Relaxed structures: SrLuCuS3

In SrLuCuS3, every Lu atom was replaced by Sc or Bi. Each began in the structure of SrLuCuS3, and the atoms and the lattice relaxed within its symmetry.

SrLuCuS3 (Cmcm), relaxed in PBEsol (GPAW):
{"group": "Cmcm", "cell": {"a": 3.849, "b": 12.82, "c": 9.896}, "sites": [["Cu", "4c", 0, 0.4717, 0.75], ["Lu", "4a", 0, 0, 0], ["S", "4c", 0, 0.0753, 0.75], ["S", "8f", 0, 0.3635, 0.5638], ["Sr", "4c", 0, 0.2515, 0.25]]}

SrScCuS3 (Cmcm), relaxed in PBEsol (GPAW):
{"group": "Cmcm", "cell": {"a": 3.787, "b": 12.755, "c": 9.622}, "sites": [["Cu", "4c", 0, 0.4708, 0.75], ["S", "4c", 0, 0.0734, 0.75], ["S", "8f", 0, 0.3664, 0.5572], ["Sc", "4a", 0, 0, 0], ["Sr", "4c", 0, 0.2516, 0.25]]}

SrScCuS3 (Cmcm), held on the lattice of SrLuCuS3, relaxed in PBEsol (GPAW):
{"group": "Cmcm", "cell": {"a": 3.848, "b": 12.82, "c": 9.896}, "sites": [["Cu", "4c", 0, 0.4727, 0.75], ["S", "4c", 0, 0.0737, 0.75], ["S", "8f", 0, 0.3691, 0.5603], ["Sc", "4a", 0, 0, 0], ["Sr", "4c", 0, 0.2501, 0.25]]}
